Relaxed structures: GeSi3C3Sn

In GeSi3C3Sn, every Ge atom was replaced by Ti, Hf or Pb. Each began in the structure of GeSi3C3Sn, and the atoms and the lattice relaxed within its symmetry.

TiSi3C3Sn (P3m1), spin-polarized, unstable to distortion according to a learned potential, relaxed in rev-vdW-DF2 (VASP):
{"group": "P3m1", "cell": {"a": 3.101, "c": 12.849}, "sites": [["C", "1a", 0, 0, 0.553], ["C", "1a", 0, 0, 0.9443], ["C", "1c", "2/3", "1/3", 0.7494], ["Si", "1a", 0, 0, 0.6994], ["Si", "1b", "1/3", "2/3", 0.5011], ["Si", "1c", "2/3", "1/3", 0.8965], ["Sn", "1a", 0, 0, 0.1162], ["Ti", "1b", "1/3", "2/3", 0.2921]]}

HfSi3C3Sn (P3m1), unstable to distortion according to a learned potential, relaxed in rev-vdW-DF2 (VASP):
{"group": "P3m1", "cell": {"a": 3.12, "c": 13.136}, "sites": [["C", "1a", 0, 0, 0.5579], ["C", "1a", 0, 0, 0.9402], ["C", "1c", "2/3", "1/3", 0.7499], ["Hf", "1b", "1/3", "2/3", 0.2931], ["Si", "1a", 0, 0, 0.7013], ["Si", "1b", "1/3", "2/3", 0.5074], ["Si", "1c", "2/3", "1/3", 0.8939], ["Sn", "1a", 0, 0, 0.1084]]}
